Relaxed structures: GeSi3

In GeSi3, one Si atom in 24 (site 3 of 3) was replaced by P or Ga. All runs used one cell of 32 atoms, in which the atoms and the lattice relaxed.

GeSi3 (Pmma), relaxed in LDA (CP2K):
{"group": "Pmma", "cell": {"a": 3.843, "b": 3.848, "c": 10.854}, "sites": [["Ge", "2e", 0.25, 0, 0.3117], ["Si", "2e", 0.25, 0, 0.8157], ["Si", "2f", 0.25, 0.5, 0.4389], ["Si", "2f", 0.25, 0.5, 0.9383]]}

P substituting for Si (site 3 of 3) in GeSi3 (Pmma), 1 in 24, relaxed in r2SCAN (VASP):
{"group": "Fmm2", "cell": {"a": 7.823, "b": 15.499, "c": 21.671}, "sites": [["Ge", "8b", 0.25, 0.25, 0.0923], ["Ge", "8d", 0.25, 0, 0.0936], ["Ge", "16e", 0.2486, 0.1248, 0.2823], ["P", "4a", 0, 0, 0.4058], ["Si", "4a", 0, 0, 0.1569], ["Si", "4a", 0, 0, 0.6571], ["Si", "4a", 0, 0, 0.9077], ["Si", "8b", 0.25, 0.25, 0.346], ["Si", "8c", 0, 0.1239, 0.4675], ["Si", "8c", 0, 0.1242, 0.7189], ["Si", "8c", 0, 0.1249, 0.2181], ["Si", "8c", 0, 0.1255, 0.9685], ["Si", "8c", 0, 0.2495, 0.4061], ["Si", "8c", 0, 0.25, 0.6567], ["Si", "8d", 0.2478, 0, 0.8473], ["Si", "16e", 0.2499, 0.1237, 0.0284]]}

P substituting for Si (site 3 of 3) in GeSi3 (Pmma), 1 in 24, relaxed in PBEsol (VASP):
{"group": "Fmm2", "cell": {"a": 7.823, "b": 15.486, "c": 21.63}, "sites": [["Ge", "8b", 0.25, 0.25, 0.0923], ["Ge", "8d", 0.25, 0, 0.0937], ["Ge", "16e", 0.2484, 0.1248, 0.2823], ["P", "4a", 0, 0, 0.4057], ["Si", "4a", 0, 0, 0.1569], ["Si", "4a", 0, 0, 0.657], ["Si", "4a", 0, 0, 0.9079], ["Si", "8b", 0.25, 0.25, 0.346], ["Si", "8c", 0, 0.1237, 0.4675], ["Si", "8c", 0, 0.1242, 0.719], ["Si", "8c", 0, 0.125, 0.2181], ["Si", "8c", 0, 0.1257, 0.9686], ["Si", "8c", 0, 0.2495, 0.4061], ["Si", "8c", 0, 0.2499, 0.6566], ["Si", "8d", 0.2481, 0, 0.8473], ["Si", "16e", 0.25, 0.1236, 0.0284]]}

P substituting for Si (site 3 of 3) in GeSi3 (Pmma), 1 in 24, relaxed in LDA (CP2K):
{"group": "Fmm2", "cell": {"a": 7.748, "b": 15.341, "c": 21.435}, "sites": [["Ge", "8b", 0.25, 0.25, 0.4076], ["Ge", "8d", 0.25, 0, 0.4063], ["Ge", "16e", 0.2484, 0.1249, 0.2178], ["P", "4a", 0, 0, 0.0943], ["Si", "4a", 0, 0, 0.3432], ["Si", "4a", 0, 0, 0.5923], ["Si", "4a", 0, 0, 0.8431], ["Si", "8b", 0.25, 0.25, 0.1542], ["Si", "8c", 0, 0.1239, 0.0324], ["Si", "8c", 0, 0.1242, 0.781], ["Si", "8c", 0, 0.1249, 0.2818], ["Si", "8c", 0, 0.1256, 0.5314], ["Si", "8c", 0, 0.2496, 0.094], ["Si", "8c", 0, 0.2499, 0.8434], ["Si", "8d", 0.2478, 0, 0.6531], ["Si", "16e", 0.2499, 0.1237, 0.4714]]}

Ga substituting for Si (site 3 of 3) in GeSi3 (Pmma), 1 in 24, relaxed in r2SCAN (VASP):
{"group": "Fmm2", "cell": {"a": 7.736, "b": 15.589, "c": 22.065}, "sites": [["Ga", "4a", 0, 0, 0.4085], ["Ge", "8b", 0.25, 0.25, 0.0934], ["Ge", "8d", 0.2498, 0, 0.5923], ["Ge", "16e", 0.2486, 0.1251, 0.782], ["Si", "4a", 0, 0, 0.1571], ["Si", "4a", 0, 0, 0.6571], ["Si", "4a", 0, 0, 0.9069], ["Si", "8b", 0.25, 0.25, 0.3458], ["Si", "8c", 0, 0.1244, 0.9681], ["Si", "8c", 0, 0.1251, 0.2177], ["Si", "8c", 0, 0.1257, 0.717], ["Si", "8c", 0, 0.1271, 0.4687], ["Si", "8c", 0, 0.2492, 0.9075], ["Si", "8c", 0, 0.2499, 0.1571], ["Si", "8d", 0.248, 0, 0.8439], ["Si", "16e", 0.2494, 0.126, 0.5297]]}

Ga substituting for Si (site 3 of 3) in GeSi3 (Pmma), 1 in 24, relaxed in PBEsol (VASP):
{"group": "Fmm2", "cell": {"a": 7.724, "b": 15.579, "c": 22.048}, "sites": [["Ga", "4a", 0, 0, 0.4085], ["Ge", "8b", 0.25, 0.25, 0.0934], ["Ge", "8d", 0.2498, 0, 0.5923], ["Ge", "16e", 0.2485, 0.1251, 0.7821], ["Si", "4a", 0, 0, 0.1572], ["Si", "4a", 0, 0, 0.6572], ["Si", "4a", 0, 0, 0.9068], ["Si", "8b", 0.25, 0.25, 0.3458], ["Si", "8c", 0, 0.1243, 0.968], ["Si", "8c", 0, 0.1251, 0.2178], ["Si", "8c", 0, 0.1257, 0.717], ["Si", "8c", 0, 0.1269, 0.4685], ["Si", "8c", 0, 0.2491, 0.9076], ["Si", "8c", 0, 0.2499, 0.1571], ["Si", "8d", 0.2486, 0, 0.844], ["Si", "16e", 0.2493, 0.126, 0.5298]]}

Ga substituting for Si (site 3 of 3) in GeSi3 (Pmma), 1 in 24, relaxed in LDA (CP2K):
{"group": "Fmm2", "cell": {"a": 7.657, "b": 15.433, "c": 21.835}, "sites": [["Ga", "4a", 0, 0, 0.0915], ["Ge", "8b", 0.25, 0.25, 0.4065], ["Ge", "8d", 0.2498, 0, 0.9076], ["Ge", "16e", 0.2484, 0.1251, 0.7181], ["Si", "4a", 0, 0, 0.343], ["Si", "4a", 0, 0, 0.5932], ["Si", "4a", 0, 0, 0.8429], ["Si", "8b", 0.25, 0.25, 0.1543], ["Si", "8c", 0, 0.1244, 0.5318], ["Si", "8c", 0, 0.1251, 0.2822], ["Si", "8c", 0, 0.1257, 0.7829], ["Si", "8c", 0, 0.1269, 0.0313], ["Si", "8c", 0, 0.2492, 0.5925], ["Si", "8c", 0, 0.2499, 0.343], ["Si", "8d", 0.2485, 0, 0.6563], ["Si", "16e", 0.2493, 0.126, 0.9701]]}
